Monoclinic Bi2Ga2Te3S3 from first principles

Bi2Ga2Te3S3 was built from BiInSe3 (R3m) by replacing Se by S, then replacing 50% of the S by Te in an ordered pattern, then replacing In by Ga.

The geometry is from HSE06+D3 (VASP, 450 eV cutoff) under symmetry constraints. Single-point runs followed with the hybrid sX-LDA (VASP). Values from r2SCAN+D3(BJ) (our DFT code) and r2SCAN+rVV10 (our DFT code) follow a separate relaxation.

Computing times, on virtual CPUs of a shared AMD EPYC server
Method | k-points | One run
HSE06+D3 (VASP) | 4×3×2 | not given
r2SCAN+D3(BJ) (our DFT code) | 6×4×3 | 1.7 min on 1 CPU
r2SCAN+rVV10 (our DFT code) | 6×4×3 | 69 s on 1 CPU
sX-LDA (VASP) | 4×2×2 | not given
One run is the wall time to compute the 10-atom cell from scratch, at fixed geometry with those k-points, plus any analysis of its bands, orbitals and charges, which differs between methods. Semilocal runs correct the energies, forces and stresses of HSE06+D3 (VASP) for a coarse k-mesh, and a single run's time leaves them out.

A machine-learned potential finds that this structure, once disturbed, distorts and gains at least 34 meV per atom. Spin-orbit coupling is left out of the properties listed below, though the crystal holds Bi and Te. The formation energy's elemental references include the S8 molecule. HSE06+D3 (VASP): In tests on layered crystals, this functional mostly had a layer's own lattice within 1%, but put the layers 2 to 3% too far apart. sX-LDA is the LDA with full exact exchange under Thomas-Fermi (exponential) screening. This is VASP's form of it, with one range for all crystals, so its errors needn't be those of other published forms. sX-LDA typically makes a semiconductor's gap 0.5 eV too narrow. The HSE06+D3 k-mesh is coarse, which can put its gap about 0.05 eV off.

Monoclinic, Pm (No. 6), with a = 6.969 Å, b = 3.905 Å, c = 9.989 Å, β = 98.4°
S 1b (0.867, 1/2, 0.136), 1b (0.144, 1/2, 0.801), 1b (0.328, 1/2, 0.511)
Te 1a (0.370, 0, 0.201), 1a (0.620, 0, 0.784), 1a (0.853, 0, 0.474)
Ga 1a (0.209, 0, 0.638), 1b (0.660, 1/2, 0.584)
Bi 1a (0.999, 0, 0.992), 1b (0.493, 1/2, 0.008)

Band gap (eV): HSE06+D3 gives 0.49, r2SCAN+D3(BJ) gives 0.24, r2SCAN+rVV10 gives 0.22, sX-LDA gives 0.30
Formation energy (eV/atom): r2SCAN+D3(BJ) gives −0.344, r2SCAN+rVV10 gives −0.343
Volume per atom (Å³): HSE06+D3 gives 26.89, r2SCAN+D3(BJ) gives 26.81, r2SCAN+rVV10 gives 26.86